Relaxed structures: Zr3W3Al2C4

In Zr3W3Al2C4, every Zr atom was replaced by Ti or Hf. Each began in the structure of Zr3W3Al2C4, and the atoms and the lattice relaxed within its symmetry.

Ti3W3Al2C4 (P3m1), held on the lattice of Zr3W3Al2C4, relaxed in PBEsol (Quantum ESPRESSO):
{"group": "P3m1", "cell": {"a": 3.126, "c": 19.102}, "sites": [["Al", "1a", 0, 0, 0.2468], ["Al", "1a", 0, 0, 0.7491], ["C", "1b", "1/3", "2/3", 0.5702], ["C", "1b", "1/3", "2/3", 0.9295], ["C", "1c", "2/3", "1/3", 0.066], ["C", "1c", "2/3", "1/3", 0.4337], ["Ti", "1a", 0, 0, 0.504], ["Ti", "1a", 0, 0, 0.9982], ["Ti", "1b", "1/3", "2/3", 0.3774], ["W", "1b", "1/3", "2/3", 0.1275], ["W", "1c", "2/3", "1/3", 0.6294], ["W", "1c", "2/3", "1/3", 0.8681]]}
